ZnPbBiSb (Cc)

This crystal was modelled from ZnSnAsSb (Cc) by replacing Sn by Pb, then replacing As by Bi.

Structure relaxed by r2SCAN in a DFT program. Relaxed separately: the hybrid HSE06, PBEsol and the machine-learned potential PET-MAD-S 1.6.

Computing times, on virtual CPUs of a shared AMD EPYC server
Method | k-points | One run
r2SCAN | 7×7×7 | 2.9 min on 2 CPUs
PBEsol | 7×7×7 | 3.6 min on 1 CPU
HSE06 | 6×6×6 | 2.7 min on 8 CPUs
PET-MAD-S 1.6 | n/a | under 1 s on 1 CPU
One run is the wall time to compute the 8-atom cell from scratch, at fixed geometry with those k-points, plus any analysis of its bands, orbitals and charges, which differs between methods.

HSE06 tends to make a metal's bands too wide and its moments too large, so a GGA is often nearer to measurement. The density of states is a broadened average over interpolated bands, and can be 20% or more from the value at the Fermi level itself.

Property | Method and value
Formation energy (eV/atom) | r2SCAN gives 0.032, HSE06 gives 0.036, PBEsol gives 0.143, PET-MAD-S 1.6 gives 0.022
Volume per atom (Å³) | r2SCAN gives 34.46, HSE06 gives 34.57, PBEsol gives 33.78, PET-MAD-S 1.6 gives 34.30
Bulk modulus (GPa) | PBEsol gives 38, PET-MAD-S 1.6 gives 40
Density of states within 0.4 eV of E_F (states/eV per atom) | r2SCAN gives 0.18, HSE06 gives 0.10, PBEsol gives 0.24
Shear modulus (GPa) | PBEsol gives 15, PET-MAD-S 1.6 gives 17
Debye temperature from elasticity (K) | PBEsol gives 146, PET-MAD-S 1.6 gives 158

It has no band gap in r2SCAN. It has none in HSE06 either.

At 0 K, r2SCAN finds no imaginary vibration at the zone centre. In r2SCAN it is unstable against its elements.

data_ZnPbBiSb
_symmetry_space_group_name_H-M 'Cc'
_symmetry_Int_Tables_number 9
_cell_length_a 9.165
_cell_length_b 9.174
_cell_length_c 7.981
_cell_angle_alpha 90
_cell_angle_beta 124.74
_cell_angle_gamma 90
loop_
_atom_site_label
_atom_site_fract_x
_atom_site_fract_y
_atom_site_fract_z
Zn1 0.2679 0.6414 0.0018
Bi1 0.1551 0.598 0.2496
Pb1 0.2584 0.1282 0.9989
Sb1 0.1175 0.1375 0.2499